Relaxed structures: HfZr2O6

In HfZr2O6 at 4 GPa, every Hf atom was replaced by Ti, Ge or Nb. Each began in the structure of HfZr2O6, and the atoms and the lattice relaxed at 4 GPa within its symmetry.

TiZr2O6 (Immm), at 4 GPa, relaxed in PBEsol (VASP):
{"group": "Immm", "cell": {"a": 3.524, "b": 4.955, "c": 10.443}, "sites": [["O", "4h", 0, 0.2619, 0.5], ["O", "8l", 0, 0.2453, 0.1616], ["Ti", "2a", 0, 0, 0], ["Zr", "4i", 0, 0, 0.3355]]}

GeZr2O6 (Immm), at 4 GPa, relaxed in PBEsol (VASP):
{"group": "Immm", "cell": {"a": 3.503, "b": 4.967, "c": 10.501}, "sites": [["Ge", "2a", 0, 0, 0], ["O", "4h", 0, 0.2635, 0.5], ["O", "8l", 0, 0.2422, 0.1605], ["Zr", "4i", 0, 0, 0.3351]]}

NbZr2O6 (Immm), at 4 GPa, relaxed in PBEsol (VASP):
{"group": "Immm", "cell": {"a": 3.546, "b": 4.983, "c": 10.636}, "sites": [["Nb", "2a", 0, 0, 0], ["O", "4h", 0, 0.2578, 0.5], ["O", "8l", 0, 0.2472, 0.1649], ["Zr", "4i", 0, 0, 0.334]]}
